Relaxed structures: Zr4TiO5

In Zr4TiO5, every O atom was replaced by N, S or Se. Each began in the structure of Zr4TiO5, and the atoms and the lattice relaxed within its symmetry.

Zr4TiO5 (C2/m), relaxed in mBEEF (VASP):
{"group": "C2/m", "cell": {"a": 9.955, "b": 4.403, "c": 6.258, "beta": 107.03}, "sites": [["O", "2d", 0, 0.5, 0.5], ["O", "4i", 0.172, 0, 0.8512], ["O", "4i", 0.1755, 0, 0.328], ["Ti", "2a", 0, 0, 0], ["Zr", "4i", 0.1446, 0.5, 0.8298], ["Zr", "4i", 0.1592, 0.5, 0.3207]]}

Zr4TiN5 (C2/m), relaxed in r2SCAN (VASP):
{"group": "C2/m", "cell": {"a": 9.798, "b": 4.485, "c": 6.517, "beta": 107.49}, "sites": [["N", "2d", 0, 0.5, 0.5], ["N", "4i", 0.1674, 0, 0.8617], ["N", "4i", 0.1789, 0, 0.3228], ["Ti", "2a", 0, 0, 0], ["Zr", "4i", 0.1584, 0.5, 0.8259], ["Zr", "4i", 0.1701, 0.5, 0.3539]]}

Zr4TiN5 (C2/m), relaxed in PBEsol (Quantum ESPRESSO):
{"group": "C2/m", "cell": {"a": 9.693, "b": 4.467, "c": 6.442, "beta": 107.75}, "sites": [["N", "2d", 0, 0.5, 0.5], ["N", "4i", 0.1668, 0, 0.8577], ["N", "4i", 0.1754, 0, 0.3213], ["Ti", "2a", 0, 0, 0], ["Zr", "4i", 0.1586, 0.5, 0.8251], ["Zr", "4i", 0.1724, 0.5, 0.3523]]}

Zr4TiS5 (C2/m), relaxed in PBEsol (Quantum ESPRESSO):
{"group": "C2/m", "cell": {"a": 11.065, "b": 5.055, "c": 6.975, "beta": 108.53}, "sites": [["S", "2d", 0, 0.5, 0.5], ["S", "4i", 0.1477, 0, 0.8176], ["S", "4i", 0.1555, 0, 0.3321], ["Ti", "2a", 0, 0, 0], ["Zr", "4i", 0.1702, 0.5, 0.3282], ["Zr", "4i", 0.172, 0.5, 0.8376]]}

Zr4TiS5 (C2/m), relaxed in mBEEF (VASP):
{"group": "C2/m", "cell": {"a": 11.171, "b": 5.121, "c": 7.011, "beta": 108.15}, "sites": [["S", "2d", 0, 0.5, 0.5], ["S", "4i", 0.15, 0, 0.8215], ["S", "4i", 0.1629, 0, 0.3315], ["Ti", "2a", 0, 0, 0], ["Zr", "4i", 0.1654, 0.5, 0.8412], ["Zr", "4i", 0.1658, 0.5, 0.3182]]}

Zr4TiSe5 (C2/m), relaxed in PBEsol (Quantum ESPRESSO):
{"group": "C2/m", "cell": {"a": 11.365, "b": 5.238, "c": 7.298, "beta": 109.87}, "sites": [["Se", "2d", 0, 0.5, 0.5], ["Se", "4i", 0.1443, 0, 0.7975], ["Se", "4i", 0.1659, 0, 0.3483], ["Ti", "2a", 0, 0, 0], ["Zr", "4i", 0.1357, 0.5, 0.26], ["Zr", "4i", 0.1744, 0.5, 0.849]]}

Zr4TiSe5 (C2/m), relaxed in mBEEF (VASP):
{"group": "C2/m", "cell": {"a": 11.556, "b": 5.288, "c": 7.428, "beta": 108.98}, "sites": [["Se", "2d", 0, 0.5, 0.5], ["Se", "4i", 0.1534, 0, 0.81], ["Se", "4i", 0.1655, 0, 0.3353], ["Ti", "2a", 0, 0, 0], ["Zr", "4i", 0.1296, 0.5, 0.2511], ["Zr", "4i", 0.1659, 0.5, 0.8475]]}

Zr4TiN5 (C2/m), held on the lattice of Zr4TiO5, relaxed in r2SCAN (VASP):
{"group": "C2/m", "cell": {"a": 9.898, "b": 4.427, "c": 6.261, "beta": 107.01}, "sites": [["N", "2d", 0, 0.5, 0.5], ["N", "4i", 0.166, 0, 0.8564], ["N", "4i", 0.1778, 0, 0.323], ["Ti", "2a", 0, 0, 0], ["Zr", "4i", 0.1562, 0.5, 0.8261], ["Zr", "4i", 0.1699, 0.5, 0.3492]]}

Zr4TiN5 (C2/m), held on the lattice of Zr4TiO5, relaxed in PBEsol (Quantum ESPRESSO):
{"group": "C2/m", "cell": {"a": 9.718, "b": 4.418, "c": 6.156, "beta": 107.07}, "sites": [["N", "2d", 0, 0.5, 0.5], ["N", "4i", 0.165, 0, 0.852], ["N", "4i", 0.1736, 0, 0.3219], ["Ti", "2a", 0, 0, 0], ["Zr", "4i", 0.1562, 0.5, 0.8267], ["Zr", "4i", 0.1723, 0.5, 0.3478]]}

Zr4TiN5 (C2/m), held on the lattice of Zr4TiO5, relaxed in mBEEF (VASP):
{"group": "C2/m", "cell": {"a": 9.955, "b": 4.403, "c": 6.259, "beta": 107.05}, "sites": [["N", "2d", 0, 0.5, 0.5], ["N", "4i", 0.1656, 0, 0.8582], ["N", "4i", 0.1799, 0, 0.3244], ["Ti", "2a", 0, 0, 0], ["Zr", "4i", 0.1579, 0.5, 0.8267], ["Zr", "4i", 0.1672, 0.5, 0.3503]]}
